Relaxed structures: SnSi4CGe4

Biaxial strain was applied to SnSi4CGe4 in the (001) plane. Positive strain is tensile. Indices refer to the conventional cell of the ordered crystal (Cm). The atoms and the rest of the lattice relaxed, so that the only stress is the imposed one.

SnSi4CGe4 (Cm), relaxed in r2SCAN (VASP):
{"group": "Cm", "cell": {"a": 12.803, "b": 3.794, "c": 9.372, "beta": 119.5}, "sites": [["C", "2a", 0.0817, 0.5, 0.1481], ["Ge", "2a", 0.0122, 0, 0.7786], ["Ge", "2a", 0.1977, 0, 0.5249], ["Ge", "2a", 0.3045, 0.5, 0.938], ["Ge", "2a", 0.4118, 0, 0.3689], ["Si", "2a", 0.0171, 0, 0.0398], ["Si", "2a", 0.0961, 0.5, 0.3601], ["Si", "2a", 0.2003, 0, 0.782], ["Si", "2a", 0.4088, 0, 0.6192], ["Sn", "2a", 0.2699, 0.5, 0.1903]]}

SnSi4CGe4 (Cm), relaxed in PBEsol (VASP):
{"group": "Cm", "cell": {"a": 12.785, "b": 3.772, "c": 9.361, "beta": 119.49}, "sites": [["C", "2a", 0.4196, 0, 0.8539], ["Ge", "2a", 0.0875, 0.5, 0.6298], ["Ge", "2a", 0.1944, 0, 0.0623], ["Ge", "2a", 0.3027, 0.5, 0.4761], ["Ge", "2a", 0.487, 0.5, 0.2187], ["Si", "2a", 0.0912, 0.5, 0.3794], ["Si", "2a", 0.3001, 0.5, 0.219], ["Si", "2a", 0.4043, 0, 0.6417], ["Si", "2a", 0.4811, 0.5, 0.9569], ["Sn", "2a", 0.2321, 0, 0.8122]]}

SnSi4CGe4 (Cm), -0.8% biaxial strain in the (001) plane, relaxed in r2SCAN (VASP):
{"group": "Cm", "cell": {"a": 12.7, "b": 3.764, "c": 9.377, "beta": 119.06}, "sites": [["C", "2a", 0.4186, 0, 0.852], ["Ge", "2a", 0.0881, 0.5, 0.6301], ["Ge", "2a", 0.1955, 0, 0.0625], ["Ge", "2a", 0.3026, 0.5, 0.4753], ["Ge", "2a", 0.4879, 0.5, 0.2206], ["Si", "2a", 0.0912, 0.5, 0.3805], ["Si", "2a", 0.2998, 0.5, 0.2187], ["Si", "2a", 0.404, 0, 0.6404], ["Si", "2a", 0.4826, 0.5, 0.9597], ["Sn", "2a", 0.2298, 0, 0.8103]]}

SnSi4CGe4 (Cm), -0.8% biaxial strain in the (001) plane, relaxed in PBEsol (VASP):
{"group": "Cm", "cell": {"a": 12.682, "b": 3.742, "c": 9.369, "beta": 119.03}, "sites": [["C", "2a", 0.4197, 0, 0.8537], ["Ge", "2a", 0.0875, 0.5, 0.6288], ["Ge", "2a", 0.1944, 0, 0.063], ["Ge", "2a", 0.3029, 0.5, 0.4764], ["Ge", "2a", 0.4872, 0.5, 0.2179], ["Si", "2a", 0.0911, 0.5, 0.379], ["Si", "2a", 0.3003, 0.5, 0.2199], ["Si", "2a", 0.4044, 0, 0.6421], ["Si", "2a", 0.4808, 0.5, 0.9564], ["Sn", "2a", 0.2317, 0, 0.8128]]}

SnSi4CGe4 (Cm), +0.8% biaxial strain in the (001) plane, relaxed in r2SCAN (VASP):
{"group": "Cm", "cell": {"a": 12.905, "b": 3.824, "c": 9.37, "beta": 119.95}, "sites": [["C", "2a", 0.0819, 0.5, 0.1483], ["Ge", "2a", 0.0124, 0, 0.778], ["Ge", "2a", 0.198, 0, 0.5251], ["Ge", "2a", 0.3043, 0.5, 0.9385], ["Ge", "2a", 0.4115, 0, 0.3679], ["Si", "2a", 0.0167, 0, 0.0392], ["Si", "2a", 0.0962, 0.5, 0.3606], ["Si", "2a", 0.2004, 0, 0.7827], ["Si", "2a", 0.4088, 0, 0.6189], ["Sn", "2a", 0.2696, 0.5, 0.1909]]}

SnSi4CGe4 (Cm), +0.8% biaxial strain in the (001) plane, relaxed in PBEsol (VASP):
{"group": "Cm", "cell": {"a": 12.887, "b": 3.803, "c": 9.356, "beta": 119.95}, "sites": [["C", "2a", 0.4194, 0, 0.8539], ["Ge", "2a", 0.0877, 0.5, 0.6307], ["Ge", "2a", 0.1944, 0, 0.0616], ["Ge", "2a", 0.3025, 0.5, 0.4759], ["Ge", "2a", 0.4868, 0.5, 0.2195], ["Si", "2a", 0.0912, 0.5, 0.3798], ["Si", "2a", 0.3, 0.5, 0.2182], ["Si", "2a", 0.4042, 0, 0.6413], ["Si", "2a", 0.4813, 0.5, 0.9574], ["Sn", "2a", 0.2325, 0, 0.8116]]}

SnSi4CGe4 (Cm), +1.6% biaxial strain in the (001) plane, relaxed in r2SCAN (VASP):
{"group": "Cm", "cell": {"a": 13.007, "b": 3.855, "c": 9.369, "beta": 120.37}, "sites": [["C", "2a", 0.0821, 0.5, 0.1483], ["Ge", "2a", 0.0126, 0, 0.7772], ["Ge", "2a", 0.1981, 0, 0.5253], ["Ge", "2a", 0.3044, 0.5, 0.939], ["Ge", "2a", 0.4114, 0, 0.3671], ["Si", "2a", 0.0164, 0, 0.0386], ["Si", "2a", 0.0963, 0.5, 0.3609], ["Si", "2a", 0.2006, 0, 0.7834], ["Si", "2a", 0.4088, 0, 0.6186], ["Sn", "2a", 0.2694, 0.5, 0.1915]]}

SnSi4CGe4 (Cm), +1.6% biaxial strain in the (001) plane, relaxed in PBEsol (VASP):
{"group": "Cm", "cell": {"a": 12.989, "b": 3.833, "c": 9.352, "beta": 120.42}, "sites": [["C", "2a", 0.4193, 0, 0.854], ["Ge", "2a", 0.0878, 0.5, 0.6316], ["Ge", "2a", 0.1944, 0, 0.061], ["Ge", "2a", 0.3023, 0.5, 0.4757], ["Ge", "2a", 0.4866, 0.5, 0.2202], ["Si", "2a", 0.0912, 0.5, 0.3801], ["Si", "2a", 0.2998, 0.5, 0.2174], ["Si", "2a", 0.4042, 0, 0.6409], ["Si", "2a", 0.4816, 0.5, 0.9579], ["Sn", "2a", 0.2328, 0, 0.811]]}

SnSi4CGe4 (Cm), +1.6% biaxial strain in the (001) plane, other dimensions held, relaxed in r2SCAN (VASP):
{"group": "Cm", "cell": {"a": 13.007, "b": 3.855, "c": 9.409, "beta": 119.89}, "sites": [["C", "2a", 0.4175, 0, 0.851], ["Ge", "2a", 0.0888, 0.5, 0.6328], ["Ge", "2a", 0.1958, 0, 0.0614], ["Ge", "2a", 0.3019, 0.5, 0.4746], ["Ge", "2a", 0.4878, 0.5, 0.223], ["Si", "2a", 0.0913, 0.5, 0.3816], ["Si", "2a", 0.2994, 0.5, 0.2167], ["Si", "2a", 0.4036, 0, 0.639], ["Si", "2a", 0.4836, 0.5, 0.9614], ["Sn", "2a", 0.2302, 0, 0.8085]]}

SnSi4CGe4 (Cm), +1.6% biaxial strain in the (001) plane, other dimensions held, relaxed in PBEsol (VASP):
{"group": "Cm", "cell": {"a": 12.989, "b": 3.833, "c": 9.398, "beta": 119.88}, "sites": [["C", "2a", 0.4189, 0, 0.8532], ["Ge", "2a", 0.088, 0.5, 0.6316], ["Ge", "2a", 0.1946, 0, 0.0615], ["Ge", "2a", 0.3023, 0.5, 0.4757], ["Ge", "2a", 0.4871, 0.5, 0.2206], ["Si", "2a", 0.0913, 0.5, 0.3803], ["Si", "2a", 0.2998, 0.5, 0.2175], ["Si", "2a", 0.404, 0, 0.6408], ["Si", "2a", 0.4816, 0.5, 0.9579], ["Sn", "2a", 0.2324, 0, 0.811]]}
